Relaxed structures: La3Zn2

In La3Zn2, one La atom in 15 (13-fold site) was replaced by Y, Gd or Hf. All runs used one cell of 25 atoms, in which the atoms and the lattice relaxed.

La3Zn2 (I4/mmm), relaxed in PBEsol:
{"group": "I4/mmm", "cell": {"a": 3.744, "c": 19.023}, "sites": [["La", "2a", 0, 0, 0], ["La", "4e", 0, 0, 0.1847], ["Zn", "4e", 0, 0, 0.4038]]}

Y substituting for La (13-fold site) in La3Zn2 (I4/mmm), 1 in 15, relaxed in PBEsol:
{"group": "I4", "cell": {"a": 8.34, "c": 19.119}, "sites": [["La", "2a", 0, 0, 0.6163], ["La", "2a", 0, 0, 0.7956], ["La", "8c", 0.0998, 0.2965, 0.1151], ["La", "8c", 0.1003, 0.3, 0.4849], ["La", "8c", 0.1007, 0.3013, 0.3009], ["Y", "2a", 0, 0, 0.9777], ["Zn", "2a", 0, 0, 0.2079], ["Zn", "2a", 0, 0, 0.395], ["Zn", "8c", 0.0985, 0.2936, 0.8974], ["Zn", "8c", 0.1, 0.3037, 0.7036]]}

Y substituting for La (13-fold site) in La3Zn2 (I4/mmm), 1 in 15, relaxed in r2SCAN:
{"group": "I4", "cell": {"a": 8.506, "c": 19.661}, "sites": [["La", "2a", 0, 0, 0.6203], ["La", "2a", 0, 0, 0.7948], ["La", "8c", 0.0998, 0.2959, 0.119], ["La", "8c", 0.1002, 0.3004, 0.4808], ["La", "8c", 0.1006, 0.3017, 0.3011], ["Y", "2a", 0, 0, 0.9742], ["Zn", "2a", 0, 0, 0.2113], ["Zn", "2a", 0, 0, 0.3923], ["Zn", "8c", 0.0984, 0.2913, 0.8953], ["Zn", "8c", 0.0997, 0.3045, 0.7056]]}

Gd substituting for La (13-fold site) in La3Zn2 (I4/mmm), 1 in 15, spin-polarized, relaxed in PBEsol:
{"group": "I4", "cell": {"a": 8.347, "c": 19.078}, "sites": [["Gd", "2a", 0, 0, 0.9795], ["La", "2a", 0, 0, 0.6158], ["La", "2a", 0, 0, 0.7976], ["La", "8c", 0.0995, 0.2974, 0.1149], ["La", "8c", 0.1002, 0.301, 0.3007], ["La", "8c", 0.1007, 0.3004, 0.4849], ["Zn", "2a", 0, 0, 0.2069], ["Zn", "2a", 0, 0, 0.3955], ["Zn", "8c", 0.099, 0.295, 0.8973], ["Zn", "8c", 0.1, 0.3022, 0.7035]]}

Gd substituting for La (13-fold site) in La3Zn2 (I4/mmm), 1 in 15, spin-polarized, relaxed in r2SCAN:
{"group": "I4", "cell": {"a": 8.509, "c": 19.739}, "sites": [["Gd", "2a", 0, 0, 0.3802], ["La", "2a", 0, 0, 0.0182], ["La", "2a", 0, 0, 0.1976], ["La", "8c", 0.0978, 0.3006, 0.7009], ["La", "8c", 0.0989, 0.2977, 0.518], ["La", "8c", 0.1005, 0.3014, 0.8809], ["Zn", "2a", 0, 0, 0.608], ["Zn", "2a", 0, 0, 0.7945], ["Zn", "8c", 0.0983, 0.291, 0.295], ["Zn", "8c", 0.1002, 0.3013, 0.1057]]}

Hf substituting for La (13-fold site) in La3Zn2 (I4/mmm), 1 in 15, relaxed in PBEsol:
{"group": "I4", "cell": {"a": 8.277, "c": 18.937}, "sites": [["Hf", "2a", 0, 0, 0.9759], ["La", "2a", 0, 0, 0.6186], ["La", "2a", 0, 0, 0.794], ["La", "8c", 0.0987, 0.2846, 0.1095], ["La", "8c", 0.1011, 0.3007, 0.4871], ["La", "8c", 0.1019, 0.3031, 0.3019], ["Zn", "2a", 0, 0, 0.2116], ["Zn", "2a", 0, 0, 0.3957], ["Zn", "8c", 0.0955, 0.2829, 0.9025], ["Zn", "8c", 0.097, 0.312, 0.7001]]}

Hf substituting for La (13-fold site) in La3Zn2 (I4/mmm), 1 in 15, relaxed in r2SCAN:
{"group": "I4", "cell": {"a": 8.447, "c": 19.314}, "sites": [["Hf", "2a", 0, 0, 0.9743], ["La", "2a", 0, 0, 0.6236], ["La", "2a", 0, 0, 0.7918], ["La", "8c", 0.0981, 0.2815, 0.1116], ["La", "8c", 0.0992, 0.3004, 0.4839], ["La", "8c", 0.1038, 0.3041, 0.3022], ["Zn", "2a", 0, 0, 0.2152], ["Zn", "2a", 0, 0, 0.3918], ["Zn", "8c", 0.094, 0.2775, 0.9027], ["Zn", "8c", 0.0953, 0.3156, 0.7005]]}
